Relaxed structures: NbSn2S6

One point defect at a time was put into a sheet of NbSn2S6: Nb vacancy; Sn vacancy. The perfect cell has 36 atoms. Its lattice was held, and the atoms relaxed.

A sheet of NbSn2S6, relaxed in r2SCAN:
36
Lattice="12.7261 0 0 -6.3631 11.0211 0 0 0 15.9081" pbc="T T F"
S 2.04 0 6.528
S 8.403 0 6.528
S -1.02 1.767 6.528
S 5.343 1.767 6.528
S 2.161 3.744 6.528
S 8.525 3.744 6.528
S -1.141 5.511 6.528
S 5.222 5.511 6.528
S -4.202 7.277 6.528
S 2.161 7.277 6.528
S -1.02 9.254 6.528
S 5.343 9.254 6.528
Nb 0 0 7.954
Nb 6.363 0 7.954
Sn 3.182 1.837 7.954
Sn 9.545 1.837 7.954
Sn 0 3.674 7.954
Sn 6.363 3.674 7.954
Nb -3.182 5.511 7.954
Nb 3.182 5.511 7.954
Sn 0 7.347 7.954
Sn 6.363 7.347 7.954
Sn -3.182 9.184 7.954
Sn 3.182 9.184 7.954
S 4.323 0 9.38
S 10.686 0 9.38
S 1.02 1.767 9.38
S 7.383 1.767 9.38
S -2.161 3.744 9.38
S 4.202 3.744 9.38
S 1.141 5.511 9.38
S 7.504 5.511 9.38
S -2.161 7.277 9.38
S 4.202 7.277 9.38
S -5.343 9.254 9.38
S 1.02 9.254 9.38

A sheet of NbSn2S6, relaxed in PBEsol:
36
Lattice="12.6323 0 0 -6.3161 10.9399 0 0 0 15.9081" pbc="T T F"
S 2.012 0 6.521
S 8.328 0 6.521
S -1.006 1.743 6.521
S 5.31 1.743 6.521
S 2.152 3.727 6.521
S 8.468 3.727 6.521
S -1.146 5.47 6.521
S 5.17 5.47 6.521
S -4.164 7.213 6.521
S 2.152 7.213 6.521
S -1.006 9.197 6.521
S 5.31 9.197 6.521
Nb 0 0 7.954
Nb 6.316 0 7.954
Sn 3.158 1.823 7.954
Sn 9.474 1.823 7.954
Sn 0 3.647 7.954
Sn 6.316 3.647 7.954
Nb -3.158 5.47 7.954
Nb 3.158 5.47 7.954
Sn 0 7.293 7.954
Sn 6.316 7.293 7.954
Sn -3.158 9.117 7.954
Sn 3.158 9.117 7.954
S 4.304 0 9.387
S 10.62 0 9.387
S 1.006 1.743 9.387
S 7.322 1.743 9.387
S -2.152 3.727 9.387
S 4.164 3.727 9.387
S 1.146 5.47 9.387
S 7.462 5.47 9.387
S -2.152 7.213 9.387
S 4.164 7.213 9.387
S -5.31 9.197 9.387
S 1.006 9.197 9.387

A sheet of NbSn2S6, relaxed in r2SCAN+D3(BJ)-ATM:
36
Lattice="12.6801 0 0 -6.34 10.9813 0 0 0 15.9081" pbc="T T F"
S 2.034 0 6.525
S 8.374 0 6.525
S -1.017 1.762 6.525
S 5.323 1.762 6.525
S 2.153 3.729 6.525
S 8.493 3.729 6.525
S -1.136 5.491 6.525
S 5.204 5.491 6.525
S -4.187 7.252 6.525
S 2.153 7.252 6.525
S -1.017 9.22 6.525
S 5.323 9.22 6.525
Nb 0 0 7.954
Nb 6.34 0 7.954
Sn 3.17 1.83 7.954
Sn 9.51 1.83 7.954
Sn 0 3.66 7.954
Sn 6.34 3.66 7.954
Nb -3.17 5.491 7.954
Nb 3.17 5.491 7.954
Sn 0 7.321 7.954
Sn 6.34 7.321 7.954
Sn -3.17 9.151 7.954
Sn 3.17 9.151 7.954
S 4.306 0 9.383
S 10.646 0 9.383
S 1.017 1.762 9.383
S 7.357 1.762 9.383
S -2.153 3.729 9.383
S 4.187 3.729 9.383
S 1.136 5.491 9.383
S 7.476 5.491 9.383
S -2.153 7.252 9.383
S 4.187 7.252 9.383
S -5.323 9.22 9.383
S 1.017 9.22 9.383

A neutral Nb vacancy in a sheet of NbSn2S6, 36-atom cell, relaxed in r2SCAN:
35
Lattice="12.7261 0 0 -6.3631 11.0211 0 0 0 15.9081" pbc="T T F"
S 2.275 0 6.444
S -1.137 1.97 6.444
S 5.226 9.051 6.444
S 8.368 0 6.507
S 2.179 3.774 6.507
S -4.184 7.247 6.507
S 5.315 1.789 6.553
S 8.52 3.708 6.553
S -1.108 5.497 6.553
S 5.255 5.524 6.553
S 2.157 7.313 6.553
S -1.048 9.233 6.553
Nb 6.363 0 7.954
Sn 3.082 1.78 7.954
Sn 9.644 1.78 7.954
Sn 0 3.559 7.954
Sn 6.363 3.674 7.954
Nb -3.182 5.511 7.954
Nb 3.182 5.511 7.954
Sn 0 7.347 7.954
Sn 6.363 7.462 7.954
Sn -3.281 9.242 7.954
Sn 3.281 9.242 7.954
S 4.358 0 9.401
S 7.411 1.789 9.355
S 4.206 3.708 9.355
S -2.179 3.774 9.401
S 1.108 5.497 9.355
S 7.471 5.524 9.355
S 4.184 7.247 9.401
S -2.157 7.313 9.355
S 1.048 9.233 9.355
S 10.452 0 9.465
S 1.137 1.97 9.465
S -5.226 9.051 9.465

A neutral Nb vacancy in a sheet of NbSn2S6, 36-atom cell, relaxed in PBEsol:
35
Lattice="12.6323 0 0 -6.3161 10.9399 0 0 0 15.9081" pbc="T T F"
S 2.257 0 6.438
S -1.128 1.955 6.438
S 5.188 8.985 6.438
S 8.293 0 6.497
S 5.276 1.759 6.545
S 8.47 3.689 6.545
S 2.169 3.758 6.497
S -1.114 5.449 6.545
S 5.202 5.491 6.545
S -4.147 7.182 6.497
S 2.154 7.25 6.545
S -1.04 9.18 6.545
Nb 6.316 0 7.954
Sn 3.074 1.775 7.954
Sn 9.558 1.775 7.954
Sn 0 3.55 7.954
Sn 6.316 3.647 7.954
Nb -3.158 5.47 7.954
Nb 3.158 5.47 7.954
Sn 0 7.293 7.954
Sn 6.316 7.39 7.954
Sn -3.242 9.165 7.954
Sn 3.242 9.165 7.954
S 4.339 0 9.411
S 7.356 1.759 9.364
S 4.162 3.689 9.364
S -2.169 3.758 9.411
S 1.114 5.449 9.364
S 7.43 5.491 9.364
S 4.147 7.182 9.411
S -2.154 7.25 9.364
S 1.04 9.18 9.364
S 10.375 0 9.47
S 1.128 1.955 9.47
S -5.188 8.985 9.47

A neutral Nb vacancy in a sheet of NbSn2S6, 36-atom cell, relaxed in r2SCAN+D3(BJ)-ATM:
35
Lattice="12.6801 0 0 -6.34 10.9813 0 0 0 15.9081" pbc="T T F"
S 2.252 0 6.443
S -1.126 1.951 6.443
S 5.214 9.031 6.443
S 8.34 0 6.504
S 5.294 1.782 6.55
S 8.49 3.694 6.55
S 2.17 3.758 6.504
S -1.104 5.476 6.55
S 5.236 5.505 6.55
S -4.17 7.223 6.504
S 2.15 7.287 6.55
S -1.046 9.199 6.55
Nb 6.34 0 7.954
Sn 3.069 1.772 7.954
Sn 9.611 1.772 7.954
Sn 0 3.543 7.954
Sn 6.34 3.66 7.954
Nb -3.17 5.491 7.954
Nb 3.17 5.491 7.954
Sn 0 7.321 7.954
Sn 6.34 7.438 7.954
Sn -3.271 9.21 7.954
Sn 3.271 9.21 7.954
S 4.34 0 9.404
S 7.386 1.782 9.358
S 4.191 3.694 9.358
S -2.17 3.758 9.404
S 1.104 5.476 9.358
S 7.444 5.505 9.358
S 4.17 7.223 9.404
S -2.15 7.287 9.358
S 1.046 9.199 9.358
S 10.428 0 9.465
S 1.126 1.951 9.465
S -5.214 9.031 9.465

A neutral Sn vacancy in a sheet of NbSn2S6, 36-atom cell, relaxed in r2SCAN:
35
Lattice="12.7261 0 0 -6.3631 11.0211 0 0 0 15.9081" pbc="T T F"
S 5.435 1.814 6.495
S 11.694 1.779 6.52
S 2.075 3.8 6.495
S 5.238 5.515 6.52
S 2.193 7.294 6.534
S -1.024 9.238 6.52
S 5.312 9.273 6.534
S -4.328 10.918 6.495
S 2.039 10.985 6.534
S 8.557 3.701 6.553
S -1.12 5.56 6.553
S 8.471 7.271 6.553
Nb 0.269 0.155 7.954
Nb 6.094 0.155 7.954
Sn 9.545 1.697 7.954
Sn 0.001 3.673 7.954
Sn 6.362 3.673 7.954
Nb 3.182 5.2 7.954
Nb -3.182 5.511 7.954
Sn 0.122 7.418 7.954
Sn 6.242 7.418 7.954
Sn -3.182 9.186 7.954
Sn 3.182 9.184 7.954
S 0.928 1.814 9.413
S 7.395 1.779 9.388
S 10.532 3.701 9.355
S 4.288 3.8 9.413
S 1.125 5.515 9.388
S 7.483 5.56 9.355
S -2.108 7.271 9.355
S 4.17 7.294 9.374
S 7.388 9.238 9.388
S 1.051 9.273 9.374
S -2.035 10.918 9.413
S 4.324 10.985 9.374

A neutral Sn vacancy in a sheet of NbSn2S6, 36-atom cell, relaxed in PBEsol:
35
Lattice="12.6323 0 0 -6.3161 10.9399 0 0 0 15.9081" pbc="T T F"
S 11.615 1.736 6.515
S 5.402 1.795 6.479
S 8.508 3.678 6.546
S 2.061 3.781 6.479
S -1.123 5.529 6.546
S 5.17 5.483 6.515
S 2.203 7.217 6.531
S 8.406 7.202 6.546
S -0.995 9.191 6.515
S 5.281 9.239 6.531
S -4.305 10.834 6.479
S 1.99 10.893 6.531
Nb 0.254 0.147 7.954
Nb 6.062 0.147 7.954
Sn 9.474 1.689 7.954
Sn -0.002 3.647 7.954
Sn 6.318 3.647 7.954
Nb 3.158 5.176 7.954
Nb -3.158 5.47 7.954
Sn 0.116 7.36 7.954
Sn 6.2 7.36 7.954
Sn -3.158 9.115 7.954
Sn 3.158 9.117 7.954
S 7.334 1.736 9.393
S 0.914 1.795 9.429
S 10.44 3.678 9.362
S 4.255 3.781 9.429
S 1.146 5.483 9.393
S 7.44 5.529 9.362
S -2.089 7.202 9.362
S 4.113 7.217 9.377
S 1.035 9.239 9.377
S 7.311 9.191 9.393
S -2.012 10.834 9.429
S 4.326 10.893 9.377

A neutral Sn vacancy in a sheet of NbSn2S6, 36-atom cell, relaxed in r2SCAN+D3(BJ)-ATM:
35
Lattice="12.6801 0 0 -6.34 10.9813 0 0 0 15.9081" pbc="T T F"
S 5.405 1.806 6.488
S 11.653 1.772 6.517
S 8.521 3.688 6.55
S 2.074 3.778 6.488
S -1.114 5.535 6.55
S 5.218 5.494 6.517
S 8.443 7.249 6.55
S 2.185 7.265 6.533
S -1.021 9.206 6.517
S 5.296 9.241 6.533
S -4.309 10.889 6.488
S 2.029 10.947 6.533
Nb 0.271 0.156 7.954
Nb 6.069 0.156 7.954
Sn 9.51 1.695 7.954
Sn 0.009 3.655 7.954
Sn 6.331 3.655 7.954
Nb 3.17 5.178 7.954
Nb -3.17 5.491 7.954
Sn 0.117 7.388 7.954
Sn 6.223 7.388 7.954
Sn -3.17 9.161 7.954
Sn 3.17 9.151 7.954
S 0.935 1.806 9.42
S 7.367 1.772 9.391
S 10.499 3.688 9.358
S 4.266 3.778 9.42
S 1.122 5.494 9.391
S 7.454 5.535 9.358
S -2.103 7.249 9.358
S 4.155 7.265 9.375
S 1.044 9.241 9.375
S 7.361 9.206 9.391
S -2.031 10.889 9.42
S 4.311 10.947 9.375
